Relaxed structures: AgCuSn

Hydrostatic pressure was applied to AgCuSn. The atoms and the lattice relaxed at each pressure.

AgCuSn (I4mm), unstable to distortion according to a learned potential, relaxed in r2SCAN (VASP):
{"group": "I4mm", "cell": {"a": 3.564, "c": 8.393}, "sites": [["Ag", "2a", 0, 0, 0.0049], ["Cu", "2a", 0, 0, 0.6639], ["Sn", "2a", 0, 0, 0.3312]]}

AgCuSn (I4mm), unstable to distortion according to a learned potential, relaxed in PBE (SIESTA):
{"group": "I4mm", "cell": {"a": 3.564, "c": 8.598}, "sites": [["Ag", "2a", 0, 0, 0.0066], ["Cu", "2a", 0, 0, 0.6631], ["Sn", "2a", 0, 0, 0.3302]]}

AgCuSn (I4mm), at 4 GPa, relaxed in r2SCAN (VASP):
{"group": "I4mm", "cell": {"a": 3.502, "c": 8.345}, "sites": [["Ag", "2a", 0, 0, 0.0056], ["Cu", "2a", 0, 0, 0.6638], ["Sn", "2a", 0, 0, 0.3307]]}

AgCuSn (I4mm), at 4 GPa, relaxed in PBEsol (VASP):
{"group": "I4mm", "cell": {"a": 3.463, "c": 8.318}, "sites": [["Ag", "2a", 0, 0, 0.0059], ["Cu", "2a", 0, 0, 0.6636], ["Sn", "2a", 0, 0, 0.3305]]}

AgCuSn (I4mm), at 4 GPa, relaxed in PBE (SIESTA):
{"group": "I4mm", "cell": {"a": 3.497, "c": 8.568}, "sites": [["Ag", "2a", 0, 0, 0.0076], ["Cu", "2a", 0, 0, 0.663], ["Sn", "2a", 0, 0, 0.3295]]}

AgCuSn (I4mm), at 8 GPa, relaxed in r2SCAN (VASP):
{"group": "I4mm", "cell": {"a": 3.45, "c": 8.316}, "sites": [["Ag", "2a", 0, 0, 0.0061], ["Cu", "2a", 0, 0, 0.6639], ["Sn", "2a", 0, 0, 0.33]]}

AgCuSn (I4mm), at 8 GPa, relaxed in PBEsol (VASP):
{"group": "I4mm", "cell": {"a": 3.418, "c": 8.275}, "sites": [["Ag", "2a", 0, 0, 0.0063], ["Cu", "2a", 0, 0, 0.6636], ["Sn", "2a", 0, 0, 0.3301]]}

AgCuSn (I4mm), at 8 GPa, relaxed in PBE (SIESTA):
{"group": "I4mm", "cell": {"a": 3.448, "c": 8.527}, "sites": [["Ag", "2a", 0, 0, 0.008], ["Cu", "2a", 0, 0, 0.6628], ["Sn", "2a", 0, 0, 0.3292]]}

AgCuSn (I4mm), at 16 GPa, relaxed in r2SCAN (VASP):
{"group": "I4mm", "cell": {"a": 3.373, "c": 8.25}, "sites": [["Ag", "2a", 0, 0, 0.0068], ["Cu", "2a", 0, 0, 0.6639], ["Sn", "2a", 0, 0, 0.3293]]}

AgCuSn (I4mm), at 16 GPa, relaxed in PBEsol (VASP):
{"group": "I4mm", "cell": {"a": 3.35, "c": 8.191}, "sites": [["Ag", "2a", 0, 0, 0.0067], ["Cu", "2a", 0, 0, 0.6636], ["Sn", "2a", 0, 0, 0.3297]]}

AgCuSn (I4mm), at 16 GPa, relaxed in PBE (SIESTA):
{"group": "I4mm", "cell": {"a": 3.37, "c": 8.449}, "sites": [["Ag", "2a", 0, 0, 0.0083], ["Cu", "2a", 0, 0, 0.663], ["Sn", "2a", 0, 0, 0.3287]]}
